Relaxed structures: B3PAsSb

Hydrostatic pressure was applied to B3PAsSb. The atoms and the lattice relaxed at each pressure.

B3PAsSb (P3m1), relaxed in r2SCAN (VASP):
{"group": "P3m1", "cell": {"a": 3.442, "c": 8.459}, "sites": [["As", "1a", 0, 0, 0.2389], ["B", "1a", 0, 0, 0.9924], ["B", "1b", "1/3", "2/3", 0.6918], ["B", "1c", "2/3", "1/3", 0.3188], ["P", "1b", "1/3", "2/3", 0.9196], ["Sb", "1c", "2/3", "1/3", 0.5886]]}

B3PAsSb (P3m1), relaxed in N12 (VASP):
{"group": "P3m1", "cell": {"a": 3.41, "c": 8.386}, "sites": [["As", "1a", 0, 0, 0.2389], ["B", "1a", 0, 0, 0.9921], ["B", "1b", "1/3", "2/3", 0.6923], ["B", "1c", "2/3", "1/3", 0.3188], ["P", "1b", "1/3", "2/3", 0.9198], ["Sb", "1c", "2/3", "1/3", 0.588]]}

B3PAsSb (P3m1), relaxed in LAK (VASP):
{"group": "P3m1", "cell": {"a": 3.473, "c": 8.531}, "sites": [["As", "1a", 0, 0, 0.2387], ["B", "1a", 0, 0, 0.9922], ["B", "1b", "1/3", "2/3", 0.6919], ["B", "1c", "2/3", "1/3", 0.3189], ["P", "1b", "1/3", "2/3", 0.919], ["Sb", "1c", "2/3", "1/3", 0.5893]]}

B3PAsSb (P3m1), relaxed in HSE06 (VASP):
{"group": "P3m1", "cell": {"a": 3.428, "c": 8.426}, "sites": [["As", "1a", 0, 0, 0.2391], ["B", "1a", 0, 0, 0.9924], ["B", "1b", "1/3", "2/3", 0.6913], ["B", "1c", "2/3", "1/3", 0.319], ["P", "1b", "1/3", "2/3", 0.9198], ["Sb", "1c", "2/3", "1/3", 0.5884]]}

B3PAsSb (P3m1), relaxed in sX-LDA (VASP):
{"group": "P3m1", "cell": {"a": 3.392, "c": 8.333}, "sites": [["As", "1a", 0, 0, 0.2394], ["B", "1a", 0, 0, 0.9935], ["B", "1b", "1/3", "2/3", 0.6904], ["B", "1c", "2/3", "1/3", 0.3187], ["P", "1b", "1/3", "2/3", 0.92], ["Sb", "1c", "2/3", "1/3", 0.588]]}

B3PAsSb (P3m1), at 2 GPa, relaxed in r2SCAN (VASP):
{"group": "P3m1", "cell": {"a": 3.425, "c": 8.42}, "sites": [["As", "1a", 0, 0, 0.2389], ["B", "1a", 0, 0, 0.9924], ["B", "1b", "1/3", "2/3", 0.692], ["B", "1c", "2/3", "1/3", 0.3187], ["P", "1b", "1/3", "2/3", 0.9198], ["Sb", "1c", "2/3", "1/3", 0.5883]]}

B3PAsSb (P3m1), at 2 GPa, relaxed in PBEsol (VASP):
{"group": "P3m1", "cell": {"a": 3.413, "c": 8.397}, "sites": [["As", "1a", 0, 0, 0.2388], ["B", "1a", 0, 0, 0.9921], ["B", "1b", "1/3", "2/3", 0.6923], ["B", "1c", "2/3", "1/3", 0.3187], ["P", "1b", "1/3", "2/3", 0.9204], ["Sb", "1c", "2/3", "1/3", 0.5877]]}

B3PAsSb (P3m1), at 2 GPa, relaxed in N12 (VASP):
{"group": "P3m1", "cell": {"a": 3.393, "c": 8.348}, "sites": [["As", "1a", 0, 0, 0.2389], ["B", "1a", 0, 0, 0.992], ["B", "1b", "1/3", "2/3", 0.6925], ["B", "1c", "2/3", "1/3", 0.3187], ["P", "1b", "1/3", "2/3", 0.9201], ["Sb", "1c", "2/3", "1/3", 0.5877]]}

B3PAsSb (P3m1), at 2 GPa, relaxed in HSE06 (VASP):
{"group": "P3m1", "cell": {"a": 3.412, "c": 8.389}, "sites": [["As", "1a", 0, 0, 0.239], ["B", "1a", 0, 0, 0.9924], ["B", "1b", "1/3", "2/3", 0.6915], ["B", "1c", "2/3", "1/3", 0.3189], ["P", "1b", "1/3", "2/3", 0.92], ["Sb", "1c", "2/3", "1/3", 0.5881]]}

B3PAsSb (P3m1), at 2 GPa, relaxed in sX-LDA (VASP):
{"group": "P3m1", "cell": {"a": 3.377, "c": 8.301}, "sites": [["As", "1a", 0, 0, 0.2394], ["B", "1a", 0, 0, 0.9934], ["B", "1b", "1/3", "2/3", 0.6905], ["B", "1c", "2/3", "1/3", 0.3187], ["P", "1b", "1/3", "2/3", 0.9202], ["Sb", "1c", "2/3", "1/3", 0.5878]]}

B3PAsSb (P3m1), at 4 GPa, relaxed in r2SCAN (VASP):
{"group": "P3m1", "cell": {"a": 3.409, "c": 8.383}, "sites": [["As", "1a", 0, 0, 0.2388], ["B", "1a", 0, 0, 0.9923], ["B", "1b", "1/3", "2/3", 0.6921], ["B", "1c", "2/3", "1/3", 0.3186], ["P", "1b", "1/3", "2/3", 0.92], ["Sb", "1c", "2/3", "1/3", 0.5881]]}

B3PAsSb (P3m1), at 4 GPa, relaxed in PBEsol (VASP):
{"group": "P3m1", "cell": {"a": 3.397, "c": 8.361}, "sites": [["As", "1a", 0, 0, 0.2388], ["B", "1a", 0, 0, 0.992], ["B", "1b", "1/3", "2/3", 0.6925], ["B", "1c", "2/3", "1/3", 0.3186], ["P", "1b", "1/3", "2/3", 0.9206], ["Sb", "1c", "2/3", "1/3", 0.5875]]}

B3PAsSb (P3m1), at 4 GPa, relaxed in N12 (VASP):
{"group": "P3m1", "cell": {"a": 3.377, "c": 8.312}, "sites": [["As", "1a", 0, 0, 0.2389], ["B", "1a", 0, 0, 0.992], ["B", "1b", "1/3", "2/3", 0.6928], ["B", "1c", "2/3", "1/3", 0.3187], ["P", "1b", "1/3", "2/3", 0.9203], ["Sb", "1c", "2/3", "1/3", 0.5875]]}

B3PAsSb (P3m1), at 4 GPa, relaxed in HSE06 (VASP):
{"group": "P3m1", "cell": {"a": 3.396, "c": 8.354}, "sites": [["As", "1a", 0, 0, 0.239], ["B", "1a", 0, 0, 0.9924], ["B", "1b", "1/3", "2/3", 0.6917], ["B", "1c", "2/3", "1/3", 0.3189], ["P", "1b", "1/3", "2/3", 0.9202], ["Sb", "1c", "2/3", "1/3", 0.5879]]}

B3PAsSb (P3m1), at 4 GPa, relaxed in sX-LDA (VASP):
{"group": "P3m1", "cell": {"a": 3.362, "c": 8.268}, "sites": [["As", "1a", 0, 0, 0.2394], ["B", "1a", 0, 0, 0.9934], ["B", "1b", "1/3", "2/3", 0.6906], ["B", "1c", "2/3", "1/3", 0.3186], ["P", "1b", "1/3", "2/3", 0.9204], ["Sb", "1c", "2/3", "1/3", 0.5875]]}

B3PAsSb (P3m1), at 8 GPa, relaxed in r2SCAN (VASP):
{"group": "P3m1", "cell": {"a": 3.379, "c": 8.316}, "sites": [["As", "1a", 0, 0, 0.2388], ["B", "1a", 0, 0, 0.9923], ["B", "1b", "1/3", "2/3", 0.6924], ["B", "1c", "2/3", "1/3", 0.3185], ["P", "1b", "1/3", "2/3", 0.9204], ["Sb", "1c", "2/3", "1/3", 0.5876]]}

B3PAsSb (P3m1), at 8 GPa, relaxed in PBEsol (VASP):
{"group": "P3m1", "cell": {"a": 3.368, "c": 8.294}, "sites": [["As", "1a", 0, 0, 0.2387], ["B", "1a", 0, 0, 0.9919], ["B", "1b", "1/3", "2/3", 0.6928], ["B", "1c", "2/3", "1/3", 0.3184], ["P", "1b", "1/3", "2/3", 0.921], ["Sb", "1c", "2/3", "1/3", 0.5871]]}

B3PAsSb (P3m1), at 8 GPa, relaxed in N12 (VASP):
{"group": "P3m1", "cell": {"a": 3.348, "c": 8.246}, "sites": [["As", "1a", 0, 0, 0.2388], ["B", "1a", 0, 0, 0.9919], ["B", "1b", "1/3", "2/3", 0.6932], ["B", "1c", "2/3", "1/3", 0.3185], ["P", "1b", "1/3", "2/3", 0.9207], ["Sb", "1c", "2/3", "1/3", 0.587]]}

B3PAsSb (P3m1), at 8 GPa, relaxed in LAK (VASP):
{"group": "P3m1", "cell": {"a": 3.407, "c": 8.381}, "sites": [["As", "1a", 0, 0, 0.2387], ["B", "1a", 0, 0, 0.992], ["B", "1b", "1/3", "2/3", 0.6926], ["B", "1c", "2/3", "1/3", 0.3186], ["P", "1b", "1/3", "2/3", 0.9198], ["Sb", "1c", "2/3", "1/3", 0.5883]]}

B3PAsSb (P3m1), at 8 GPa, relaxed in HSE06 (VASP):
{"group": "P3m1", "cell": {"a": 3.367, "c": 8.288}, "sites": [["As", "1a", 0, 0, 0.239], ["B", "1a", 0, 0, 0.9923], ["B", "1b", "1/3", "2/3", 0.692], ["B", "1c", "2/3", "1/3", 0.3187], ["P", "1b", "1/3", "2/3", 0.9205], ["Sb", "1c", "2/3", "1/3", 0.5875]]}

B3PAsSb (P3m1), at 8 GPa, relaxed in sX-LDA (VASP):
{"group": "P3m1", "cell": {"a": 3.335, "c": 8.206}, "sites": [["As", "1a", 0, 0, 0.2394], ["B", "1a", 0, 0, 0.9933], ["B", "1b", "1/3", "2/3", 0.6909], ["B", "1c", "2/3", "1/3", 0.3185], ["P", "1b", "1/3", "2/3", 0.9207], ["Sb", "1c", "2/3", "1/3", 0.5872]]}
